Relaxed structures: SrMgTiPt2

In SrMgTiPt2, every Ti atom was replaced by Sc, Mn or Zr. Each began in the structure of SrMgTiPt2, and the atoms and the lattice relaxed within its symmetry.

SrMgTiPt2 (I-4m2), relaxed in BLYP (VASP):
{"group": "I-4m2", "cell": {"a": 4.366, "c": 11.828}, "sites": [["Mg", "2c", 0, 0.5, 0.25], ["Pt", "4e", 0, 0, 0.3782], ["Sr", "2a", 0, 0, 0], ["Ti", "2d", 0, 0.5, 0.75]]}

SrMgTiPt2 (I-4m2), relaxed in vdW-DF2 (VASP):
{"group": "I-4m2", "cell": {"a": 4.374, "c": 12.004}, "sites": [["Mg", "2c", 0, 0.5, 0.25], ["Pt", "4e", 0, 0, 0.3775], ["Sr", "2a", 0, 0, 0], ["Ti", "2d", 0, 0.5, 0.75]]}

SrMgScPt2 (I-4m2), relaxed in PBEsol (our DFT code):
{"group": "I-4m2", "cell": {"a": 4.303, "c": 11.801}, "sites": [["Mg", "2c", 0, 0.5, 0.25], ["Pt", "4e", 0, 0, 0.3868], ["Sc", "2d", 0, 0.5, 0.75], ["Sr", "2a", 0, 0, 0]]}

SrMgScPt2 (I-4m2), relaxed in BLYP (VASP):
{"group": "I-4m2", "cell": {"a": 4.417, "c": 12.2}, "sites": [["Mg", "2c", 0, 0.5, 0.25], ["Pt", "4e", 0, 0, 0.383], ["Sc", "2d", 0, 0.5, 0.75], ["Sr", "2a", 0, 0, 0]]}

SrMgScPt2 (I-4m2), relaxed in HSE06 (our DFT code):
{"group": "I-4m2", "cell": {"a": 4.358, "c": 11.861}, "sites": [["Mg", "2c", 0, 0.5, 0.25], ["Pt", "4e", 0, 0, 0.3857], ["Sc", "2d", 0, 0.5, 0.75], ["Sr", "2a", 0, 0, 0]]}

SrMgMnPt2 (I-4m2), spin-polarized, not the ground state, relaxed in PBEsol (our DFT code):
{"group": "I-4m2", "cell": {"a": 4.178, "c": 11.584}, "sites": [["Mg", "2c", 0, 0.5, 0.25], ["Mn", "2d", 0, 0.5, 0.75], ["Pt", "4e", 0, 0, 0.3864], ["Sr", "2a", 0, 0, 0]]}

SrMgMnPt2 (I-4m2), spin-polarized, not the ground state, relaxed in BLYP (VASP):
{"group": "I-4m2", "cell": {"a": 4.305, "c": 11.962}, "sites": [["Mg", "2c", 0, 0.5, 0.25], ["Mn", "2d", 0, 0.5, 0.75], ["Pt", "4e", 0, 0, 0.3842], ["Sr", "2a", 0, 0, 0]]}

SrMgMnPt2 (I-4m2), spin-polarized, not the ground state, relaxed in HSE06 (our DFT code):
{"group": "I-4m2", "cell": {"a": 4.265, "c": 11.774}, "sites": [["Mg", "2c", 0, 0.5, 0.25], ["Mn", "2d", 0, 0.5, 0.75], ["Pt", "4e", 0, 0, 0.3868], ["Sr", "2a", 0, 0, 0]]}

SrMgZrPt2 (I-4m2), relaxed in BLYP (VASP):
{"group": "I-4m2", "cell": {"a": 4.462, "c": 12.158}, "sites": [["Mg", "2c", 0, 0.5, 0.25], ["Pt", "4e", 0, 0, 0.3817], ["Sr", "2a", 0, 0, 0], ["Zr", "2d", 0, 0.5, 0.75]]}

SrMgZrPt2 (I-4m2), relaxed in vdW-DF2 (VASP):
{"group": "I-4m2", "cell": {"a": 4.471, "c": 12.336}, "sites": [["Mg", "2c", 0, 0.5, 0.25], ["Pt", "4e", 0, 0, 0.3815], ["Sr", "2a", 0, 0, 0], ["Zr", "2d", 0, 0.5, 0.75]]}

SrMgScPt2 (I-4m2), held on the lattice of SrMgTiPt2, relaxed in r2SCAN (our DFT code):
{"group": "I-4m2", "cell": {"a": 4.294, "c": 11.46}, "sites": [["Mg", "2c", 0, 0.5, 0.25], ["Pt", "4e", 0, 0, 0.3858], ["Sc", "2d", 0, 0.5, 0.75], ["Sr", "2a", 0, 0, 0]]}

SrMgScPt2 (I-4m2), held on the lattice of SrMgTiPt2, relaxed in PBEsol (our DFT code):
{"group": "I-4m2", "cell": {"a": 4.26, "c": 11.393}, "sites": [["Mg", "2c", 0, 0.5, 0.25], ["Pt", "4e", 0, 0, 0.3863], ["Sc", "2d", 0, 0.5, 0.75], ["Sr", "2a", 0, 0, 0]]}

SrMgScPt2 (I-4m2), held on the lattice of SrMgTiPt2, relaxed in BLYP (VASP):
{"group": "I-4m2", "cell": {"a": 4.366, "c": 11.832}, "sites": [["Mg", "2c", 0, 0.5, 0.25], ["Pt", "4e", 0, 0, 0.3841], ["Sc", "2d", 0, 0.5, 0.75], ["Sr", "2a", 0, 0, 0]]}

SrMgScPt2 (I-4m2), held on the lattice of SrMgTiPt2, relaxed in HSE06 (our DFT code):
{"group": "I-4m2", "cell": {"a": 4.293, "c": 11.469}, "sites": [["Mg", "2c", 0, 0.5, 0.25], ["Pt", "4e", 0, 0, 0.3858], ["Sc", "2d", 0, 0.5, 0.75], ["Sr", "2a", 0, 0, 0]]}
